Relaxed structures: MgCd3Te4

In MgCd3Te4, every Mg atom was replaced by Be or Zn. Each began in the structure of MgCd3Te4, and the atoms and the lattice relaxed within its symmetry.

MgCd3Te4 (P3m1), relaxed in r2SCAN+D3(BJ)-ATM (our DFT code):
{"group": "P3m1", "cell": {"a": 4.596, "c": 15.047}, "sites": [["Cd", "1b", "1/3", "2/3", 0.5003], ["Cd", "1c", "2/3", "1/3", 0.2487], ["Cd", "1c", "2/3", "1/3", 0.7526], ["Mg", "1b", "1/3", "2/3", 0.9986], ["Te", "1b", "1/3", "2/3", 0.1842], ["Te", "1b", "1/3", "2/3", 0.6883], ["Te", "1c", "2/3", "1/3", 0.4366], ["Te", "1c", "2/3", "1/3", 0.9407]]}

BeCd3Te4 (P3m1), relaxed in r2SCAN (our DFT code):
{"group": "P3m1", "cell": {"a": 4.46, "c": 14.894}, "sites": [["Be", "1b", "1/3", "2/3", 0.002], ["Cd", "1b", "1/3", "2/3", 0.5024], ["Cd", "1c", "2/3", "1/3", 0.24], ["Cd", "1c", "2/3", "1/3", 0.7653], ["Te", "1b", "1/3", "2/3", 0.1659], ["Te", "1b", "1/3", "2/3", 0.691], ["Te", "1c", "2/3", "1/3", 0.4285], ["Te", "1c", "2/3", "1/3", 0.9549]]}

BeCd3Te4 (P3m1), relaxed in PBEsol (our DFT code):
{"group": "P3m1", "cell": {"a": 4.413, "c": 14.737}, "sites": [["Be", "1b", "1/3", "2/3", 0.0008], ["Cd", "1b", "1/3", "2/3", 0.5025], ["Cd", "1c", "2/3", "1/3", 0.24], ["Cd", "1c", "2/3", "1/3", 0.7657], ["Te", "1b", "1/3", "2/3", 0.1656], ["Te", "1b", "1/3", "2/3", 0.6913], ["Te", "1c", "2/3", "1/3", 0.4286], ["Te", "1c", "2/3", "1/3", 0.9555]]}

BeCd3Te4 (P3m1), relaxed in r2SCAN+D3(BJ)-ATM (our DFT code):
{"group": "P3m1", "cell": {"a": 4.434, "c": 14.845}, "sites": [["Be", "1b", "1/3", "2/3", 0.0016], ["Cd", "1b", "1/3", "2/3", 0.5027], ["Cd", "1c", "2/3", "1/3", 0.2402], ["Cd", "1c", "2/3", "1/3", 0.7658], ["Te", "1b", "1/3", "2/3", 0.1656], ["Te", "1b", "1/3", "2/3", 0.6909], ["Te", "1c", "2/3", "1/3", 0.4283], ["Te", "1c", "2/3", "1/3", 0.955]]}

ZnCd3Te4 (P3m1), relaxed in r2SCAN+D3(BJ)-ATM (our DFT code):
{"group": "P3m1", "cell": {"a": 4.521, "c": 14.953}, "sites": [["Cd", "1b", "1/3", "2/3", 0.5014], ["Cd", "1c", "2/3", "1/3", 0.2447], ["Cd", "1c", "2/3", "1/3", 0.7585], ["Te", "1b", "1/3", "2/3", 0.1763], ["Te", "1b", "1/3", "2/3", 0.6897], ["Te", "1c", "2/3", "1/3", 0.433], ["Te", "1c", "2/3", "1/3", 0.9473], ["Zn", "1b", "1/3", "2/3", 0.9992]]}

ZnCd3Te4 (P3m1), relaxed in TM (VASP):
{"group": "P3m1", "cell": {"a": 4.502, "c": 14.916}, "sites": [["Cd", "1b", "1/3", "2/3", 0.5012], ["Cd", "1c", "2/3", "1/3", 0.2444], ["Cd", "1c", "2/3", "1/3", 0.7591], ["Te", "1b", "1/3", "2/3", 0.1759], ["Te", "1b", "1/3", "2/3", 0.6893], ["Te", "1c", "2/3", "1/3", 0.4322], ["Te", "1c", "2/3", "1/3", 0.948], ["Zn", "1b", "1/3", "2/3", 0.9999]]}
